Relaxed structures: LaYO3

In LaYO3, one O atom in 18 was replaced by N, F or S. All runs used one cell of 30 atoms, in which the atoms and the lattice relaxed.

LaYO3 (P6/mmm), relaxed in r2SCAN:
{"group": "P6/mmm", "cell": {"a": 6.125, "c": 6.34}, "sites": [["La", "2d", "1/3", "2/3", 0.5], ["O", "6i", 0, 0.5, 0.2356], ["Y", "2c", "1/3", "2/3", 0]]}

LaYO3 (P6/mmm), relaxed in PBEsol:
{"group": "P6/mmm", "cell": {"a": 6.081, "c": 6.297}, "sites": [["La", "2d", "1/3", "2/3", 0.5], ["O", "6i", 0, 0.5, 0.236], ["Y", "2c", "1/3", "2/3", 0]]}

LaYO3 (P6/mmm), relaxed in r2SCAN+D3(BJ)-ATM:
{"group": "P6/mmm", "cell": {"a": 6.11, "c": 6.334}, "sites": [["La", "2d", "1/3", "2/3", 0.5], ["O", "6i", 0, 0.5, 0.2355], ["Y", "2c", "1/3", "2/3", 0]]}

N substituting for O in LaYO3 (P6/mmm), 1 in 18, spin-polarized, relaxed in r2SCAN:
30
Lattice="-3.0551 5.3181 6.3625 -3.0768 -5.3292 6.3612 6.1331 0.0133 6.3625" pbc="T T T"
O -1.536 -2.66 4.852
O 3.067 0.003 4.873
O -1.531 2.657 4.873
Y -0.008 -3.538 6.355
Y -3.06 -1.776 6.355
Y 3.11 1.755 6.385
Y -0.035 3.571 6.385
O -1.531 -2.653 7.842
O 1.541 -2.655 7.842
O -3.07 0.007 7.842
O 3.079 -0.008 7.875
O -1.546 2.662 7.875
O 1.534 2.657 7.902
La 0.036 -3.569 9.516
La -3.109 -1.753 9.516
La 3.065 -1.763 9.541
La -3.059 1.773 9.541
La 3.067 1.776 9.55
La 0.004 3.544 9.55
N -1.538 -2.664 11.216
O 1.533 -2.655 11.229
O -3.066 0 11.229
O 3.068 0.007 11.22
O -1.528 2.66 11.22
O 1.536 2.661 11.23
Y 3.066 1.779 12.726
Y 0.008 3.544 12.726
O 1.535 -2.662 14.22
O -3.073 -0.002 14.22
O 1.538 2.663 14.224

N substituting for O in LaYO3 (P6/mmm), 1 in 18, spin-polarized, relaxed in PBEsol:
30
Lattice="-3.0255 5.2773 6.3188 -3.0564 -5.2939 6.3177 6.0831 0.0185 6.3188" pbc="T T T"
O -1.529 -2.648 4.818
O 3.035 0.009 4.838
O -1.51 2.633 4.838
Y -0.009 -3.515 6.313
Y -3.04 -1.765 6.313
Y 3.079 1.75 6.34
Y -0.024 3.541 6.34
O -1.522 -2.635 7.791
O 1.527 -2.633 7.79
O -3.044 0.005 7.79
O 3.051 -0.006 7.825
O -1.531 2.639 7.825
O 1.524 2.64 7.848
La 0.029 -3.541 9.453
La -3.081 -1.746 9.453
La 3.035 -1.748 9.475
La -3.032 1.755 9.475
La 3.048 1.765 9.483
La 0.004 3.522 9.483
N -1.528 -2.646 11.135
O 3.043 0.009 11.14
O -1.513 2.64 11.14
O 1.53 2.649 11.148
O 1.511 -2.631 11.151
O -3.035 -0.007 11.151
Y 3.045 1.769 12.639
Y 0.009 3.521 12.639
O 1.519 -2.641 14.125
O -3.047 -0.005 14.125
O 1.528 2.646 14.129

N substituting for O in LaYO3 (P6/mmm), 1 in 18, spin-polarized, relaxed in r2SCAN+D3(BJ)-ATM:
30
Lattice="-3.0458 5.3044 6.3563 -3.0694 -5.3164 6.3548 6.1166 0.0145 6.3563" pbc="T T T"
O -1.532 -2.654 4.848
O 3.057 0.004 4.869
O -1.525 2.65 4.869
Y -0.008 -3.53 6.349
Y -3.053 -1.772 6.349
Y 3.102 1.752 6.379
Y -0.034 3.562 6.379
O -1.528 -2.646 7.835
O 1.537 -2.648 7.834
O -3.062 0.007 7.834
O 3.07 -0.007 7.867
O -1.542 2.655 7.867
O 1.531 2.651 7.892
La 0.036 -3.56 9.507
La 3.056 -1.758 9.532
La -3.101 -1.749 9.507
La -3.05 1.767 9.532
La 3.06 1.772 9.541
La 0.004 3.536 9.541
N -1.534 -2.657 11.204
O 1.527 -2.648 11.219
O -3.057 -0.001 11.219
O 3.06 0.008 11.209
O -1.523 2.653 11.209
O 1.533 2.656 11.219
Y 3.058 1.775 12.713
Y 0.008 3.536 12.713
O 1.53 -2.655 14.205
O -3.064 -0.003 14.205
O 1.534 2.657 14.21

F substituting for O in LaYO3 (P6/mmm), 1 in 18, relaxed in r2SCAN:
30
Lattice="-3.0571 5.2978 6.3533 -3.0593 -5.2989 6.3533 6.1166 0.0013 6.3533" pbc="T T T"
O -1.535 -2.659 4.867
O 3.025 0.026 4.853
O -1.49 2.632 4.853
Y 3.132 1.72 6.402
Y -0.076 3.572 6.402
O 1.537 -2.671 7.846
O -3.081 -0.005 7.846
O 1.524 2.64 7.774
O -1.521 -2.634 7.881
O 3.095 -0.004 7.85
O -1.551 2.678 7.85
La 0.057 -3.559 9.477
La 3.072 -1.762 9.527
La -3.111 -1.73 9.477
La -3.062 1.779 9.527
La 3.046 1.76 9.549
La 0.001 3.518 9.549
O 1.488 -2.633 11.213
O -3.024 -0.028 11.213
O 3.059 0.004 11.211
O -1.526 2.651 11.211
O 1.536 2.661 11.212
F -1.53 -2.65 11.257
Y 3.066 -1.759 12.687
Y -3.056 1.776 12.687
Y 3.048 1.763 12.711
Y 0.003 3.521 12.711
O 1.542 -2.657 14.205
O -3.072 0.006 14.205
O 1.525 2.642 14.199

F substituting for O in LaYO3 (P6/mmm), 1 in 18, relaxed in PBEsol:
30
Lattice="-3.042 5.2625 6.305 -3.0369 -5.26 6.3055 6.0784 -0.0032 6.305" pbc="T T T"
O -1.523 -2.638 4.827
O 3.009 0.022 4.812
O -1.486 2.617 4.812
Y 0.003 -3.497 6.286
Y -3.03 -1.746 6.286
Y 3.11 1.706 6.353
Y -0.078 3.547 6.353
O 1.512 2.619 7.719
O 1.529 -2.654 7.791
O -1.51 -2.615 7.826
O -3.063 -0.003 7.791
O 3.076 -0.006 7.793
O -1.543 2.661 7.793
La 0.058 -3.534 9.407
La -3.09 -1.717 9.407
La 3.055 -1.753 9.455
La 3.024 1.746 9.475
La -3.046 1.769 9.455
La 0 3.492 9.475
O 1.484 -2.618 11.125
O -3.009 -0.024 11.125
O 3.04 0.001 11.123
O -1.519 2.633 11.123
O 1.523 2.639 11.124
F -1.519 -2.631 11.168
Y 3.027 1.749 12.614
Y 0.001 3.496 12.614
O 1.533 -2.64 14.101
O -3.053 0.007 14.101
O 1.514 2.622 14.094

F substituting for O in LaYO3 (P6/mmm), 1 in 18, relaxed in r2SCAN+D3(BJ)-ATM:
30
Lattice="-3.0475 5.2839 6.3475 -3.0519 -5.2861 6.3472 6.0997 0.0027 6.3475" pbc="T T T"
O 3.014 0.027 4.849
O -1.484 2.624 4.849
O -1.533 -2.655 4.862
Y 3.123 1.717 6.396
Y -0.074 3.563 6.396
O 1.532 -2.663 7.838
O -3.072 -0.005 7.838
O 3.086 -0.003 7.843
O 1.521 2.634 7.767
O -1.546 2.672 7.843
O -1.517 -2.627 7.872
La 0.055 -3.549 9.469
La 3.062 -1.757 9.518
La -3.102 -1.727 9.469
La -3.053 1.774 9.518
La 3.039 1.756 9.539
La 0.002 3.51 9.539
F -1.526 -2.644 11.248
O 1.482 -2.624 11.203
O -3.014 -0.029 11.203
O 3.051 0.004 11.2
O -1.522 2.644 11.2
O 1.533 2.656 11.202
Y 3.057 -1.753 12.676
Y -3.047 1.77 12.676
Y 3.041 1.76 12.699
Y 0.003 3.513 12.699
O 1.537 -2.65 14.192
O -3.064 0.006 14.192
O 1.522 2.636 14.185

S substituting for O in LaYO3 (P6/mmm), 1 in 18, relaxed in r2SCAN:
30
Lattice="-3.1548 5.3638 6.3847 -3.0358 -5.2582 6.3541 6.2226 -0.0502 6.3847" pbc="T T T"
O -1.434 -2.472 4.847
O 3.056 -0.045 4.876
O -1.576 2.63 4.876
Y -0.018 -3.492 6.339
Y -3.025 -1.756 6.339
Y 3.27 1.654 6.421
Y -0.212 3.665 6.421
O -1.538 -2.654 7.848
O 1.596 -2.687 7.853
O 3.167 -0.075 7.886
O -3.134 0.044 7.853
O -1.658 2.711 7.886
O 1.469 2.555 7.984
La 0.146 -3.575 9.488
La -3.179 -1.655 9.488
La 3.173 -1.814 9.564
La 3.021 1.722 9.576
La -3.167 1.847 9.564
La -0.028 3.482 9.576
O 1.83 -2.908 11.25
O 3.054 -0.034 11.246
O -3.442 0.136 11.25
O -1.566 2.633 11.246
S -1.016 -1.75 11.28
O 1.527 2.655 11.268
Y 3.049 1.736 12.755
Y -0.03 3.514 12.755
O 1.616 -2.675 14.244
O -3.134 0.067 14.244
O 1.51 2.627 14.256

S substituting for O in LaYO3 (P6/mmm), 1 in 18, relaxed in PBEsol:
30
Lattice="-3.1295 5.3223 6.3386 -3.0182 -5.2277 6.3135 6.174 -0.0491 6.3386" pbc="T T T"
O -1.433 -2.471 4.815
O 3.039 -0.046 4.838
O -1.568 2.614 4.838
Y -0.019 -3.473 6.299
Y -3.008 -1.748 6.299
Y 3.239 1.642 6.376
Y -0.207 3.632 6.376
O 1.584 -2.674 7.801
O -1.527 -2.634 7.802
O 3.134 -0.077 7.835
O -3.117 0.04 7.801
O -1.643 2.681 7.835
O 1.462 2.542 7.923
La 0.139 -3.553 9.427
La -3.156 -1.65 9.427
La 3.144 -1.804 9.496
La 3 1.709 9.506
La -3.143 1.826 9.496
La -0.03 3.458 9.506
O 1.799 -2.879 11.169
S -1.024 -1.763 11.204
O 3.034 -0.037 11.164
O -3.402 0.124 11.169
O -1.558 2.614 11.164
O 1.511 2.628 11.183
Y 3.025 1.721 12.663
Y -0.031 3.486 12.663
O 1.602 -2.668 14.148
O -3.121 0.059 14.148
O 1.5 2.608 14.156

S substituting for O in LaYO3 (P6/mmm), 1 in 18, relaxed in r2SCAN+D3(BJ)-ATM:
30
Lattice="-3.1407 5.3434 6.375 -3.0253 -5.2399 6.3444 6.1979 -0.0483 6.375" pbc="T T T"
O -1.425 -2.458 4.843
O 3.018 -0.038 4.869
O -1.551 2.6 4.869
Y -0.019 -3.485 6.332
Y -3.018 -1.754 6.332
Y 3.24 1.66 6.413
Y -0.192 3.642 6.413
O -1.537 -2.652 7.842
O 1.587 -2.677 7.841
O -3.121 0.041 7.841
O 3.151 -0.071 7.875
O 1.461 2.541 7.945
O -1.647 2.699 7.875
La 0.141 -3.559 9.479
La -3.162 -1.652 9.479
La 3.157 -1.809 9.551
La 3.012 1.714 9.561
La -3.155 1.835 9.551
La -0.031 3.471 9.561
O 1.825 -2.912 11.234
O 3.033 -0.035 11.229
O -3.443 0.13 11.234
O -1.556 2.615 11.229
O 1.529 2.659 11.248
S -0.981 -1.688 11.255
Y 3.042 1.731 12.736
Y -0.031 3.505 12.736
O 1.602 -2.662 14.224
O -3.116 0.061 14.224
O 1.505 2.617 14.233
